Relaxed structures: Nb16CuPt

Biaxial strain was applied to Nb16CuPt in the (010) plane. Positive strain is tensile. Indices refer to the conventional cell of the ordered crystal (Cmmm). The atoms and the rest of the lattice relaxed, so that the only stress is the imposed one.

Nb16CuPt (Cmmm), relaxed in r2SCAN+D3(BJ):
{"group": "Cmmm", "cell": {"a": 9.867, "b": 13.728, "c": 4.568}, "sites": [["Cu", "2a", 0, 0, 0], ["Nb", "4g", 0.1644, 0.5, 0], ["Nb", "4h", 0.1641, 0, 0.5], ["Nb", "4i", 0, 0.3357, 0], ["Nb", "4j", 0, 0.1618, 0.5], ["Nb", "8p", 0.1643, 0.1637, 0], ["Nb", "8q", 0.1652, 0.3332, 0.5], ["Pt", "2c", 0, 0.5, 0.5]]}

Nb16CuPt (Cmmm), relaxed in HSE06:
{"group": "Cmmm", "cell": {"a": 9.924, "b": 13.727, "c": 4.574}, "sites": [["Cu", "2a", 0, 0, 0], ["Nb", "4g", 0.1631, 0.5, 0], ["Nb", "4h", 0.1656, 0, 0.5], ["Nb", "4i", 0, 0.3363, 0], ["Nb", "4j", 0, 0.1611, 0.5], ["Nb", "8p", 0.1642, 0.1643, 0], ["Nb", "8q", 0.1648, 0.3329, 0.5], ["Pt", "2c", 0, 0.5, 0.5]]}

Nb16CuPt (Cmmm), +0.8% biaxial strain in the (010) plane, relaxed in r2SCAN:
{"group": "Cmmm", "cell": {"a": 10.007, "b": 13.664, "c": 4.635}, "sites": [["Cu", "2a", 0, 0, 0], ["Nb", "4g", 0.1628, 0.5, 0], ["Nb", "4h", 0.1643, 0, 0.5], ["Nb", "4i", 0, 0.3353, 0], ["Nb", "4j", 0, 0.162, 0.5], ["Nb", "8p", 0.1648, 0.1637, 0], ["Nb", "8q", 0.1652, 0.333, 0.5], ["Pt", "2c", 0, 0.5, 0.5]]}

Nb16CuPt (Cmmm), +0.8% biaxial strain in the (010) plane, relaxed in PBEsol:
{"group": "Cmmm", "cell": {"a": 9.906, "b": 13.561, "c": 4.599}, "sites": [["Cu", "2a", 0, 0, 0], ["Nb", "4g", 0.1633, 0.5, 0], ["Nb", "4h", 0.164, 0, 0.5], ["Nb", "4i", 0, 0.3352, 0], ["Nb", "4j", 0, 0.1625, 0.5], ["Nb", "8p", 0.1649, 0.1638, 0], ["Nb", "8q", 0.1655, 0.3331, 0.5], ["Pt", "2c", 0, 0.5, 0.5]]}

Nb16CuPt (Cmmm), +0.8% biaxial strain in the (010) plane, relaxed in HSE06:
{"group": "Cmmm", "cell": {"a": 10.0, "b": 13.603, "c": 4.611}, "sites": [["Cu", "2a", 0, 0, 0], ["Nb", "4g", 0.1619, 0.5, 0], ["Nb", "4h", 0.1657, 0, 0.5], ["Nb", "4i", 0, 0.3358, 0], ["Nb", "4j", 0, 0.1613, 0.5], ["Nb", "8p", 0.1646, 0.1643, 0], ["Nb", "8q", 0.1649, 0.3327, 0.5], ["Pt", "2c", 0, 0.5, 0.5]]}

Nb16CuPt (Cmmm), +1.6% biaxial strain in the (010) plane, relaxed in r2SCAN:
{"group": "Cmmm", "cell": {"a": 10.087, "b": 13.534, "c": 4.671}, "sites": [["Cu", "2a", 0, 0, 0], ["Nb", "4g", 0.1617, 0.5, 0], ["Nb", "4h", 0.164, 0, 0.5], ["Nb", "4i", 0, 0.3346, 0], ["Nb", "4j", 0, 0.1624, 0.5], ["Nb", "8p", 0.1653, 0.1636, 0], ["Nb", "8q", 0.1653, 0.3329, 0.5], ["Pt", "2c", 0, 0.5, 0.5]]}

Nb16CuPt (Cmmm), +1.6% biaxial strain in the (010) plane, relaxed in PBEsol:
{"group": "Cmmm", "cell": {"a": 9.985, "b": 13.435, "c": 4.636}, "sites": [["Cu", "2a", 0, 0, 0], ["Nb", "4g", 0.1622, 0.5, 0], ["Nb", "4h", 0.1637, 0, 0.5], ["Nb", "4i", 0, 0.3346, 0], ["Nb", "4j", 0, 0.1628, 0.5], ["Nb", "8p", 0.1653, 0.1637, 0], ["Nb", "8q", 0.1656, 0.333, 0.5], ["Pt", "2c", 0, 0.5, 0.5]]}

Nb16CuPt (Cmmm), +1.6% biaxial strain in the (010) plane, relaxed in HSE06:
{"group": "Cmmm", "cell": {"a": 10.08, "b": 13.471, "c": 4.648}, "sites": [["Cu", "2a", 0, 0, 0], ["Nb", "4g", 0.1606, 0.5, 0], ["Nb", "4h", 0.1654, 0, 0.5], ["Nb", "4i", 0, 0.3351, 0], ["Nb", "4j", 0, 0.1619, 0.5], ["Nb", "8p", 0.1652, 0.1642, 0], ["Nb", "8q", 0.165, 0.3326, 0.5], ["Pt", "2c", 0, 0.5, 0.5]]}

Nb16CuPt (Cmmm), +2.4% biaxial strain in the (010) plane, relaxed in r2SCAN:
{"group": "Cmmm", "cell": {"a": 10.166, "b": 13.404, "c": 4.708}, "sites": [["Cu", "2a", 0, 0, 0], ["Nb", "4g", 0.1604, 0.5, 0], ["Nb", "4h", 0.1634, 0, 0.5], ["Nb", "4i", 0, 0.3339, 0], ["Nb", "4j", 0, 0.163, 0.5], ["Nb", "8p", 0.1659, 0.1635, 0], ["Nb", "8q", 0.1655, 0.3329, 0.5], ["Pt", "2c", 0, 0.5, 0.5]]}

Nb16CuPt (Cmmm), +2.4% biaxial strain in the (010) plane, relaxed in PBEsol:
{"group": "Cmmm", "cell": {"a": 10.064, "b": 13.311, "c": 4.672}, "sites": [["Cu", "2a", 0, 0, 0], ["Nb", "4g", 0.161, 0.5, 0], ["Nb", "4h", 0.1633, 0, 0.5], ["Nb", "4i", 0, 0.3339, 0], ["Nb", "4j", 0, 0.1633, 0.5], ["Nb", "8p", 0.1658, 0.1636, 0], ["Nb", "8q", 0.1657, 0.333, 0.5], ["Pt", "2c", 0, 0.5, 0.5]]}

Nb16CuPt (Cmmm), +2.4% biaxial strain in the (010) plane, relaxed in r2SCAN+D3(BJ):
{"group": "Cmmm", "cell": {"a": 10.105, "b": 13.34, "c": 4.678}, "sites": [["Cu", "2a", 0, 0, 0], ["Nb", "4g", 0.1607, 0.5, 0], ["Nb", "4h", 0.1633, 0, 0.5], ["Nb", "4i", 0, 0.3339, 0], ["Nb", "4j", 0, 0.1629, 0.5], ["Nb", "8p", 0.1656, 0.1634, 0], ["Nb", "8q", 0.1654, 0.3329, 0.5], ["Pt", "2c", 0, 0.5, 0.5]]}

Nb16CuPt (Cmmm), +2.4% biaxial strain in the (010) plane, relaxed in HSE06:
{"group": "Cmmm", "cell": {"a": 10.159, "b": 13.337, "c": 4.684}, "sites": [["Cu", "2a", 0, 0, 0], ["Nb", "4g", 0.1593, 0.5, 0], ["Nb", "4h", 0.1645, 0, 0.5], ["Nb", "4i", 0, 0.3341, 0], ["Nb", "4j", 0, 0.1628, 0.5], ["Nb", "8p", 0.1661, 0.1641, 0], ["Nb", "8q", 0.1652, 0.3325, 0.5], ["Pt", "2c", 0, 0.5, 0.5]]}

Nb16CuPt (Cmmm), +2.4% biaxial strain in the (010) plane, other dimensions held, relaxed in r2SCAN:
{"group": "Cmmm", "cell": {"a": 10.166, "b": 13.798, "c": 4.708}, "sites": [["Cu", "2a", 0, 0, 0], ["Nb", "4g", 0.1618, 0.5, 0], ["Nb", "4h", 0.1648, 0, 0.5], ["Nb", "4i", 0, 0.335, 0], ["Nb", "4j", 0, 0.1623, 0.5], ["Nb", "8p", 0.1654, 0.1639, 0], ["Nb", "8q", 0.1653, 0.3331, 0.5], ["Pt", "2c", 0, 0.5, 0.5]]}

Nb16CuPt (Cmmm), +2.4% biaxial strain in the (010) plane, other dimensions held, relaxed in PBEsol:
{"group": "Cmmm", "cell": {"a": 10.064, "b": 13.689, "c": 4.672}, "sites": [["Cu", "2a", 0, 0, 0], ["Nb", "4g", 0.1623, 0.5, 0], ["Nb", "4h", 0.1644, 0, 0.5], ["Nb", "4i", 0, 0.335, 0], ["Nb", "4j", 0, 0.1627, 0.5], ["Nb", "8p", 0.1654, 0.1639, 0], ["Nb", "8q", 0.1656, 0.3332, 0.5], ["Pt", "2c", 0, 0.5, 0.5]]}

Nb16CuPt (Cmmm), +2.4% biaxial strain in the (010) plane, other dimensions held, relaxed in HSE06:
{"group": "Cmmm", "cell": {"a": 10.159, "b": 13.73, "c": 4.684}, "sites": [["Cu", "2a", 0, 0, 0], ["Nb", "4g", 0.1607, 0.5, 0], ["Nb", "4h", 0.1665, 0, 0.5], ["Nb", "4i", 0, 0.3356, 0], ["Nb", "4j", 0, 0.1617, 0.5], ["Nb", "8p", 0.1652, 0.1647, 0], ["Nb", "8q", 0.165, 0.3328, 0.5], ["Pt", "2c", 0, 0.5, 0.5]]}
